CdBi2O6 (P-31m)

CdBi2O6 was derived from CdAs2O6 (P-31m) by replacing As by Bi.

VASP relaxed the cell in PBEsol, with PBE PAW potentials (O, Cd, Bi_d), a 520 eV cutoff, Gaussian smearing of 0.1 eV. That geometry also served for r2SCAN (VASP). A copy was also relaxed with the machine-learned potential PET-OMat-S.

Computing times, on virtual CPUs of a shared Intel Xeon server
Method | k-points | One run
PBEsol (VASP) | 8×8×7 | 2.5 min on 1 CPU
r2SCAN (VASP) | 8×8×7 | 3.3 min on 2 CPUs
PET-OMat-S | n/a | under 1 s on 1 CPU
One run is the wall time to compute the 9-atom cell from scratch, at fixed geometry with those k-points, plus any analysis of its bands, orbitals and charges, which differs between methods.

Spin-orbit coupling is left out of the properties listed below, though the crystal holds Bi. The density of states is a broadened average over interpolated bands, and can be 20% or more from the value at the Fermi level itself.

The crystal is trigonal (P-31m). Its primitive cell in fractional coordinates:
a, b, c = 5.558, 5.558, 4.759 Å; α, β, γ = 90°, 90°, 120°
O 0.6444 0.6444 0.7395
O 0.3556 0 0.7395
O 0 0.3556 0.7395
O 0.6444 0 0.2605
O 0 0.6444 0.2605
O 0.3556 0.3556 0.2605
Bi 0.6667 0.3333 0.5
Bi 0.3333 0.6667 0.5
Cd 0 0 0

Property | PBEsol | PET-OMat-S | r2SCAN
Band gap (eV) | 0.00 | n/a | 0.25
Formation energy (eV/atom) | −0.920 | n/a | n/a
Volume per atom (Å³) | 14.15 | 14.94 | n/a
Bulk modulus (GPa) | 102 | 89 | n/a
Density of states at E_F (states/eV per atom) | 0.33 | n/a | n/a
Shear modulus (GPa) | 36 | 34 | n/a
Debye temperature from elasticity (K) | 291 | 286 | n/a
Highest phonon at Γ (cm⁻¹) | 549 | 534 | n/a

It has no band gap in PBEsol, and the states at the Fermi level are mainly O p.

At 0 K, PBEsol finds no imaginary vibration at the zone centre.